Relaxed structures: CaZnSn

In CaZnSn at 0.5 GPa, every Sn atom was replaced by Ga, Ge or Pb. Each began in the structure of CaZnSn, and the atoms and the lattice relaxed at 0.5 GPa within its symmetry.

CaZnSn (P63mc), at 0.5 GPa, relaxed in PBEsol (our DFT code):
{"group": "P6_3mc", "cell": {"a": 4.606, "c": 7.383}, "sites": [["Ca", "2a", 0, 0, 0.0022], ["Sn", "2b", "1/3", "2/3", 0.7818], ["Zn", "2b", "1/3", "2/3", 0.1912]]}

CaZnSn (P63mc), at 0.5 GPa, relaxed in SG4 (VASP):
{"group": "P6_3mc", "cell": {"a": 4.618, "c": 7.368}, "sites": [["Ca", "2a", 0, 0, 0.0016], ["Sn", "2b", "1/3", "2/3", 0.7811], ["Zn", "2b", "1/3", "2/3", 0.1925]]}

CaZnSn (P63mc), at 0.5 GPa, relaxed in PBEsol+D3(BJ) (GPAW):
{"group": "P6_3mc", "cell": {"a": 4.548, "c": 7.214}, "sites": [["Ca", "2a", 0, 0, 0.0019], ["Sn", "2b", "1/3", "2/3", 0.7816], ["Zn", "2b", "1/3", "2/3", 0.1917]]}

CaZnSn (P63mc), at 0.5 GPa, relaxed in LDA (CP2K):
{"group": "P6_3mc", "cell": {"a": 4.548, "c": 7.314}, "sites": [["Ca", "2a", 0, 0, 0.0035], ["Sn", "2b", "1/3", "2/3", 0.7826], ["Zn", "2b", "1/3", "2/3", 0.1891]]}

CaZnGa (P63/mmc), at 0.5 GPa, relaxed in PBEsol (our DFT code):
{"group": "P6_3/mmc", "cell": {"a": 4.429, "c": 7.153}, "sites": [["Ca", "2a", 0, 0, 0], ["Ga", "2c", "1/3", "2/3", 0.25], ["Zn", "2d", "1/3", "2/3", 0.75]]}

CaZnGa (P63/mmc), at 0.5 GPa, relaxed in SG4 (VASP):
{"group": "P6_3/mmc", "cell": {"a": 4.454, "c": 7.099}, "sites": [["Ca", "2a", 0, 0, 0], ["Ga", "2c", "1/3", "2/3", 0.25], ["Zn", "2d", "1/3", "2/3", 0.75]]}

CaZnGa (P63/mmc), at 0.5 GPa, relaxed in PBEsol+D3(BJ) (GPAW):
{"group": "P6_3/mmc", "cell": {"a": 4.416, "c": 6.82}, "sites": [["Ca", "2a", 0, 0, 0], ["Ga", "2c", "1/3", "2/3", 0.25], ["Zn", "2d", "1/3", "2/3", 0.75]]}

CaZnGa (P63/mmc), at 0.5 GPa, relaxed in r2SCAN (our DFT code):
{"group": "P6_3/mmc", "cell": {"a": 4.435, "c": 7.399}, "sites": [["Ca", "2a", 0, 0, 0], ["Ga", "2c", "1/3", "2/3", 0.25], ["Zn", "2d", "1/3", "2/3", 0.75]]}

CaZnGa (P63/mmc), at 0.5 GPa, relaxed in HSE06 (our DFT code):
{"group": "P6_3/mmc", "cell": {"a": 4.502, "c": 7.387}, "sites": [["Ca", "2a", 0, 0, 0], ["Ga", "2c", "1/3", "2/3", 0.25], ["Zn", "2d", "1/3", "2/3", 0.75]]}

CaZnGa (P63/mmc), at 0.5 GPa, relaxed in LDA (CP2K):
{"group": "P6_3/mmc", "cell": {"a": 4.366, "c": 7.099}, "sites": [["Ca", "2a", 0, 0, 0], ["Ga", "2c", "1/3", "2/3", 0.25], ["Zn", "2d", "1/3", "2/3", 0.75]]}

CaZnGe (P63mc), at 0.5 GPa, relaxed in PBEsol (our DFT code) (doubtful):
{"group": "P6_3mc", "cell": {"a": 4.327, "c": 7.35}, "sites": [["Ca", "2a", 0, 0, 0.4912], ["Ge", "2b", "1/3", "2/3", 0.7749], ["Zn", "2b", "1/3", "2/3", 0.2091]]}

CaZnGe (P63mc), at 0.5 GPa, relaxed in SG4 (VASP):
{"group": "P6_3mc", "cell": {"a": 4.337, "c": 7.339}, "sites": [["Ca", "2a", 0, 0, 0.4912], ["Ge", "2b", "1/3", "2/3", 0.7738], ["Zn", "2b", "1/3", "2/3", 0.2102]]}

CaZnGe (P63mc), at 0.5 GPa, relaxed in PBEsol+D3(BJ) (GPAW):
{"group": "P6_3mc", "cell": {"a": 4.304, "c": 7.06}, "sites": [["Ca", "2a", 0, 0, 0.4925], ["Ge", "2b", "1/3", "2/3", 0.7796], ["Zn", "2b", "1/3", "2/3", 0.2031]]}

CaZnGe (P63mc), at 0.5 GPa, relaxed in LDA (CP2K):
{"group": "P6_3mc", "cell": {"a": 4.281, "c": 7.277}, "sites": [["Ca", "2a", 0, 0, 0.4921], ["Ge", "2b", "1/3", "2/3", 0.7754], ["Zn", "2b", "1/3", "2/3", 0.2077]]}

CaZnPb (P63mc), at 0.5 GPa, relaxed in PBEsol (our DFT code):
{"group": "P6_3mc", "cell": {"a": 4.692, "c": 7.501}, "sites": [["Ca", "2a", 0, 0, 0.0025], ["Pb", "2b", "1/3", "2/3", 0.7832], ["Zn", "2b", "1/3", "2/3", 0.1894]]}

CaZnPb (P63mc), at 0.5 GPa, relaxed in SG4 (VASP):
{"group": "P6_3mc", "cell": {"a": 4.706, "c": 7.481}, "sites": [["Ca", "2a", 0, 0, 0.0018], ["Pb", "2b", "1/3", "2/3", 0.7824], ["Zn", "2b", "1/3", "2/3", 0.191]]}

CaZnPb (P63mc), at 0.5 GPa, relaxed in PBEsol+D3(BJ) (GPAW):
{"group": "P6_3mc", "cell": {"a": 4.621, "c": 7.312}, "sites": [["Ca", "2a", 0, 0, 0.0021], ["Pb", "2b", "1/3", "2/3", 0.7827], ["Zn", "2b", "1/3", "2/3", 0.1904]]}

CaZnPb (P63mc), at 0.5 GPa, relaxed in r2SCAN (our DFT code):
{"group": "P6_3mc", "cell": {"a": 4.712, "c": 7.651}, "sites": [["Ca", "2a", 0, 0, 0.0023], ["Pb", "2b", "1/3", "2/3", 0.7843], ["Zn", "2b", "1/3", "2/3", 0.1886]]}

CaZnPb (P63mc), at 0.5 GPa, relaxed in HSE06 (our DFT code):
{"group": "P6_3mc", "cell": {"a": 4.745, "c": 7.651}, "sites": [["Ca", "2a", 0, 0, 0.0009], ["Pb", "2b", "1/3", "2/3", 0.7844], ["Zn", "2b", "1/3", "2/3", 0.1899]]}

CaZnPb (P63mc), at 0.5 GPa, relaxed in LDA (CP2K):
{"group": "P6_3mc", "cell": {"a": 4.604, "c": 7.4}, "sites": [["Ca", "2a", 0, 0, 0.0032], ["Pb", "2b", "1/3", "2/3", 0.7835], ["Zn", "2b", "1/3", "2/3", 0.1885]]}
